Relaxed structures: Cd3Zn5S4Se4

One point defect at a time was put into Cd3Zn5S4Se4: Se-on-S antisite (site 1 of 4); Cd vacancy (site 2 of 3); Zn interstitial. The perfect cell has 48 atoms. Its lattice was held, and the atoms relaxed.

A neutral Se-on-S antisite (site 1 of 4) in Cd3Zn5S4Se4 (P3m1), 48-atom cell, relaxed in r2SCAN:
{"group": "P31m", "cell": {"a": 6.953, "c": 26.652}, "sites": [["Cd", "1a", 0, 0, 0.8786], ["Cd", "2b", "1/3", "2/3", 0.8826], ["Cd", "3c", 0, 0.6656, 0.7395], ["Cd", "3c", 0, 0.667, 0.1386], ["S", "1a", 0, 0, 0.3469], ["S", "1a", 0, 0, 0.704], ["S", "2b", "1/3", "2/3", 0.3468], ["S", "2b", "1/3", "2/3", 0.7033], ["S", "2b", "1/3", "2/3", 0.9776], ["S", "3c", 0, 0.6669, 0.2333], ["Se", "1a", 0, 0, 0.9769], ["Se", "3c", 0, 0.333, 0.586], ["Se", "3c", 0, 0.3342, 0.0956], ["Se", "3c", 0, 0.6626, 0.838], ["Se", "3c", 0, 0.6665, 0.4639], ["Zn", "1a", 0, 0, 0.2593], ["Zn", "1a", 0, 0, 0.6169], ["Zn", "2b", "1/3", "2/3", 0.2592], ["Zn", "2b", "1/3", "2/3", 0.6164], ["Zn", "3c", 0, 0.3331, 0.4944], ["Zn", "3c", 0, 0.3443, 0.0041], ["Zn", "3c", 0, 0.6666, 0.3721]]}

A neutral Se-on-S antisite (site 1 of 4) in Cd3Zn5S4Se4 (P3m1), 48-atom cell, relaxed in PBEsol:
{"group": "P31m", "cell": {"a": 6.904, "c": 26.449}, "sites": [["Cd", "1a", 0, 0, 0.8787], ["Cd", "2b", "1/3", "2/3", 0.8828], ["Cd", "3c", 0, 0.6656, 0.7397], ["Cd", "3c", 0, 0.6668, 0.1386], ["S", "1a", 0, 0, 0.3468], ["S", "1a", 0, 0, 0.7045], ["S", "2b", "1/3", "2/3", 0.3466], ["S", "2b", "1/3", "2/3", 0.7038], ["S", "2b", "1/3", "2/3", 0.9775], ["S", "3c", 0, 0.6669, 0.2331], ["Se", "1a", 0, 0, 0.977], ["Se", "3c", 0, 0.3329, 0.5862], ["Se", "3c", 0, 0.3341, 0.0956], ["Se", "3c", 0, 0.6625, 0.8382], ["Se", "3c", 0, 0.6665, 0.4638], ["Zn", "1a", 0, 0, 0.2589], ["Zn", "1a", 0, 0, 0.6173], ["Zn", "2b", "1/3", "2/3", 0.2588], ["Zn", "2b", "1/3", "2/3", 0.6167], ["Zn", "3c", 0, 0.3331, 0.4944], ["Zn", "3c", 0, 0.3447, 0.0039], ["Zn", "3c", 0, 0.6666, 0.3717]]}

A neutral Cd vacancy (site 2 of 3) in Cd3Zn5S4Se4 (P3m1), 48-atom cell, spin-polarized, relaxed in r2SCAN:
{"group": "P31m", "cell": {"a": 6.953, "c": 26.652}, "sites": [["Cd", "1a", 0, 0, 0.7419], ["Cd", "2b", "1/3", "2/3", 0.1342], ["Cd", "2b", "1/3", "2/3", 0.7408], ["Cd", "3c", 0, 0.3351, 0.886], ["S", "1a", 0, 0, 0.2298], ["S", "2b", "1/3", "2/3", 0.2301], ["S", "3c", 0, 0.3325, 0.7045], ["S", "3c", 0, 0.3339, 0.3443], ["S", "3c", 0, 0.3361, 0.9803], ["Se", "1a", 0, 0, 0.462], ["Se", "1a", 0, 0, 0.8414], ["Se", "2b", "1/3", "2/3", 0.4622], ["Se", "2b", "1/3", "2/3", 0.8403], ["Se", "3c", 0, 0.6664, 0.5856], ["Se", "3c", 0, 0.7106, 0.0992], ["Zn", "1a", 0, 0, 0.3682], ["Zn", "2b", "1/3", "2/3", 0.3685], ["Zn", "3c", 0, 0.3245, 0.2546], ["Zn", "3c", 0, 0.333, 0.6167], ["Zn", "3c", 0, 0.667, 0.4927], ["Zn", "3c", 0, 0.6677, 0.0086]]}

A neutral Cd vacancy (site 2 of 3) in Cd3Zn5S4Se4 (P3m1), 48-atom cell, spin-polarized, relaxed in PBEsol:
{"group": "P31m", "cell": {"a": 6.904, "c": 26.449}, "sites": [["Cd", "1a", 0, 0, 0.7425], ["Cd", "2b", "1/3", "2/3", 0.1333], ["Cd", "2b", "1/3", "2/3", 0.7413], ["Cd", "3c", 0, 0.3354, 0.8867], ["S", "1a", 0, 0, 0.228], ["S", "2b", "1/3", "2/3", 0.2294], ["S", "3c", 0, 0.3324, 0.7052], ["S", "3c", 0, 0.3338, 0.3436], ["S", "3c", 0, 0.3365, 0.9809], ["Se", "1a", 0, 0, 0.4616], ["Se", "1a", 0, 0, 0.842], ["Se", "2b", "1/3", "2/3", 0.4617], ["Se", "2b", "1/3", "2/3", 0.8408], ["Se", "3c", 0, 0.6664, 0.5857], ["Se", "3c", 0, 0.717, 0.1], ["Zn", "1a", 0, 0, 0.3674], ["Zn", "2b", "1/3", "2/3", 0.3677], ["Zn", "3c", 0, 0.3241, 0.2535], ["Zn", "3c", 0, 0.3329, 0.6172], ["Zn", "3c", 0, 0.667, 0.4926], ["Zn", "3c", 0, 0.668, 0.0092]]}

A neutral Zn interstitial in Cd3Zn5S4Se4 (P3m1), 48-atom cell, relaxed in r2SCAN:
{"group": "P31m", "cell": {"a": 6.953, "c": 26.652}, "sites": [["Cd", "3c", 0, 0.3085, 0.734], ["Cd", "3c", 0, 0.3347, 0.1399], ["Cd", "3c", 0, 0.6727, 0.8883], ["S", "3c", 0, 0.3334, 0.2339], ["S", "3c", 0, 0.6426, 0.6986], ["S", "3c", 0, 0.6661, 0.3461], ["S", "3c", 0, 0.6683, 0.9824], ["Se", "1a", 0, 0, 0.0984], ["Se", "1a", 0, 0, 0.5851], ["Se", "2b", "1/3", "2/3", 0.0972], ["Se", "2b", "1/3", "2/3", 0.5812], ["Se", "3c", 0, 0.3315, 0.4618], ["Se", "3c", 0, 0.3427, 0.8422], ["Zn", "1a", 0, 0, 0.0079], ["Zn", "1a", 0, 0, 0.4935], ["Zn", "1a", 0, 0, 0.798], ["Zn", "2b", "1/3", "2/3", 0.0064], ["Zn", "2b", "1/3", "2/3", 0.4905], ["Zn", "3c", 0, 0.3322, 0.3706], ["Zn", "3c", 0, 0.6611, 0.6123], ["Zn", "3c", 0, 0.6665, 0.2591]]}

A neutral Zn interstitial in Cd3Zn5S4Se4 (P3m1), 48-atom cell, relaxed in PBEsol:
{"group": "P31m", "cell": {"a": 6.904, "c": 26.449}, "sites": [["Cd", "3c", 0, 0.3141, 0.7353], ["Cd", "3c", 0, 0.3354, 0.1396], ["Cd", "3c", 0, 0.6774, 0.8878], ["S", "3c", 0, 0.3335, 0.2336], ["S", "3c", 0, 0.647, 0.6998], ["S", "3c", 0, 0.6662, 0.346], ["S", "3c", 0, 0.669, 0.9818], ["Se", "1a", 0, 0, 0.0984], ["Se", "1a", 0, 0, 0.5854], ["Se", "2b", "1/3", "2/3", 0.0966], ["Se", "2b", "1/3", "2/3", 0.5821], ["Se", "3c", 0, 0.3317, 0.4619], ["Se", "3c", 0, 0.3468, 0.8416], ["Zn", "1a", 0, 0, 0.0075], ["Zn", "1a", 0, 0, 0.4936], ["Zn", "1a", 0, 0, 0.798], ["Zn", "2b", "1/3", "2/3", 0.0053], ["Zn", "2b", "1/3", "2/3", 0.4909], ["Zn", "3c", 0, 0.3324, 0.3703], ["Zn", "3c", 0, 0.6619, 0.6131], ["Zn", "3c", 0, 0.6666, 0.2586]]}
